Relaxed structures: InAlO3

The amount of Ge in InAlO3 was varied, by putting it in place of one In atom in cells of 35 and 20 atoms. In each cell the atoms and the lattice relaxed.

Ge substituting for In in InAlO3 (R3m), 14.3% Ge, relaxed in r2SCAN (VASP):
{"group": "R3", "cell": {"a": 8.542, "c": 17.917}, "sites": [["Al", "3a", 0, 0, 0.55], ["Al", "9b", 0.0463, 0.235, 0.2184], ["Al", "9b", 0.1472, 0.7149, 0.5502], ["Ge", "3a", 0, 0, 0.0514], ["In", "9b", 0.0498, 0.2404, 0.7165], ["In", "9b", 0.1426, 0.7175, 0.05], ["O", "3a", 0, 0, 0.4466], ["O", "3a", 0, 0, 0.6545], ["O", "3a", 0, 0, 0.8798], ["O", "9b", 0.0422, 0.2141, 0.1112], ["O", "9b", 0.0471, 0.2421, 0.5509], ["O", "9b", 0.0485, 0.2384, 0.3235], ["O", "9b", 0.1385, 0.7142, 0.8881], ["O", "9b", 0.1411, 0.7144, 0.4451], ["O", "9b", 0.1651, 0.7105, 0.659]]}

Ge substituting for In in InAlO3 (R3m), 14.3% Ge, relaxed in PBEsol (GPAW):
{"group": "R3", "cell": {"a": 8.56, "c": 17.95}, "sites": [["Al", "3a", 0, 0, 0.45], ["Al", "9b", 0.0483, 0.8136, 0.1164], ["Al", "9b", 0.1446, 0.4316, 0.4483], ["Ge", "3a", 0, 0, 0.9487], ["In", "9b", 0.0508, 0.8094, 0.6168], ["In", "9b", 0.1428, 0.4264, 0.9501], ["O", "3a", 0, 0, 0.1203], ["O", "3a", 0, 0, 0.3448], ["O", "3a", 0, 0, 0.5542], ["O", "9b", 0.0439, 0.831, 0.0073], ["O", "9b", 0.0474, 0.8053, 0.7784], ["O", "9b", 0.0477, 0.8076, 0.2222], ["O", "9b", 0.1388, 0.4251, 0.1157], ["O", "9b", 0.1431, 0.4279, 0.3424], ["O", "9b", 0.1607, 0.4518, 0.5559]]}

Ge substituting for In in InAlO3 (R3m), 25% Ge, relaxed in r2SCAN (VASP):
{"group": "R3m", "cell": {"a": 6.442, "c": 17.797}, "sites": [["Al", "3a", 0, 0, 0.8029], ["Al", "9b", 0.1669, 0.3338, 0.1408], ["Ge", "3a", 0, 0, 0.3064], ["In", "9b", 0.1683, 0.3365, 0.641], ["O", "3a", 0, 0, 0.4853], ["O", "3a", 0, 0, 0.6978], ["O", "3a", 0, 0, 0.9082], ["O", "9b", 0.0352, 0.5176, 0.9139], ["O", "9b", 0.1682, 0.3364, 0.8004], ["O", "9b", 0.1865, 0.3731, 0.033]]}

Ge substituting for In in InAlO3 (R3m), 25% Ge, relaxed in PBEsol (GPAW):
{"group": "R3m", "cell": {"a": 6.457, "c": 17.876}, "sites": [["Al", "3a", 0, 0, 0.804], ["Al", "9b", 0.1669, 0.3339, 0.1404], ["Ge", "3a", 0, 0, 0.3061], ["In", "9b", 0.1676, 0.3351, 0.6408], ["O", "3a", 0, 0, 0.4831], ["O", "3a", 0, 0, 0.698], ["O", "3a", 0, 0, 0.9101], ["O", "9b", 0.0287, 0.5144, 0.914], ["O", "9b", 0.1677, 0.3353, 0.8013], ["O", "9b", 0.1828, 0.3657, 0.0323]]}
